Tetragonal Ta3Cr5 from first principles

Ta3Cr5 was modelled from V3Cr5 (P4/mmm) by replacing V by Ta.

How was it computed?
Structure relaxed by r2SCAN in the program VASP. Relaxed separately: PBEsol (VASP), the machine-learned potential MACE-MPA-0 and BEEF-vdW (VASP).

Computing times, on virtual CPUs of a shared Intel Xeon server
Method | k-points | One run
r2SCAN (VASP) | 13×13×3 | not given
r2SCAN (GPAW) | 13×13×3 | 2.7 min on 8 CPUs
PBEsol (VASP) | 13×13×3 | not given
BEEF-vdW (VASP) | 13×13×3 | not given
LAK (VASP) | 13×13×3 | not given
MACE-MPA-0 | n/a | under 1 s on 1 CPU
One run is the wall time to compute the 8-atom cell from scratch, at fixed geometry with those k-points, plus any analysis of its bands, orbitals and charges, which differs between methods.

The properties listed below are for a state with no moment on Cr. BEEF-vdW is a GGA with nonlocal correlation for dispersion forces, fitted with surface chemistry in mind. The density of states is a broadened average over interpolated bands, and can be 20% or more from the value at the Fermi level itself.

Where are the atoms?
Tetragonal, P4/mmm (No. 123), with a = 3.008 Å, c = 12.223 Å
Ta 1a (0, 0, 0), 2h (1/2, 1/2, 0.3734)
Cr 1b (0, 0, 1/2), 2g (0, 0, 0.2389), 2h (1/2, 1/2, 0.1320)

What does the calculation predict?
Method | Formation energy (eV/atom) | Volume per atom (Å³) | Bulk modulus (GPa) | Density of states at E_F (states/eV per atom)
r2SCAN | 0.175 | 13.82 | n/a | 0.60
PBEsol | 0.011 | 13.59 | n/a | 0.61
MACE-MPA-0 | 0.021 | 14.23 | 234 | n/a
BEEF-vdW | 0.007 | 14.11 | n/a | 0.64

It has no band gap in r2SCAN, and the states at the Fermi level are mainly Cr d.

What is known of its stability?
At 0 K, MACE-MPA-0 finds no imaginary vibration in a supercell of 32 atoms. In r2SCAN it is unstable against its elements.